Tetragonal BaZnAl3 from first principles

The starting structure is a calculated one from the Alexandria database (agm002327467).

How was it computed?
We optimised the atoms and lattice with plane-wave r2SCAN in our DFT code, keeping the symmetry. For comparison we relaxed it with the hybrid HSE06 (our DFT code).

Computing times, on virtual CPUs of a shared AMD EPYC server
Method | k-points | One run
r2SCAN (our DFT code) | 9×9×9 | 39 s on 1 CPU
r2SCAN-L (VASP) | 9×9×9 | not given
r2SCAN+D4+SOC (our DFT code) | 9×9×9 | 72 s on 1 CPU
HSE06 (our DFT code) | 7×7×7 | 58 s on 2 CPUs
One run is the wall time to compute the 5-atom cell from scratch, at fixed geometry with those k-points, plus any analysis of its bands, orbitals and charges, which differs between methods.

The plasma energy is the unscreened one, from the bands' slopes on the Fermi surface, which was sampled on a fine grid of its own, and not on the k-mesh. It is not the plasmon's energy, which is shifted by transitions between bands. Among metals that have been measured, Drude fits to optical data mostly come within 10% of such values for simple and noble metals. They are up to about 40% lower for transition metals and their compounds, and lower still for strongly correlated ones. The mean over directions is a root mean square. The resistivity is only the part that phonons cause in a perfect, ordered crystal, by the Boltzmann equation with harmonic phonons and no thermal expansion. In tests, half of 74 compounds measured 1.1 to 2 times r2SCAN's value, or 1.2 to 2.1 times PBEsol's, in part from their defects. A quarter measured more, carbides often several times as much, and a few about a third less than was computed. The mean over directions is the inverse of the mean conductivity, and is near a polycrystal's value. HSE06 tends to make a metal's bands too wide and its moments too large, so a GGA is often nearer to measurement.

Where are the atoms?
The crystal is tetragonal (I-4m2). Its primitive cell in extended XYZ format, in Å:
5
Lattice="0 -4.5224 0 -4.5224 0 0 2.2612 -2.2612 -5.6554" pbc="T T T"
Al -2.261 -4.522 -2.828
Al -2.261 -2.261 -1.369
Al 0 -4.522 -4.287
Zn 0 -2.261 -2.828
Ba 0 0 0

What does the calculation predict?
Method | Formation energy (eV/atom) | Volume per atom (Å³) | Resistivity from phonons at 300 K (mean over directions), in μΩ cm | Drude plasma energy (mean over directions), in eV
r2SCAN | −0.263 | 23.13 | 24.3 | 4.58
HSE06 | −0.265 | 23.17 | n/a | n/a

It has no band gap in r2SCAN. It has none in HSE06 either.

What is known of its stability?
At 0 K, r2SCAN finds no imaginary vibration in a supercell of 135 atoms.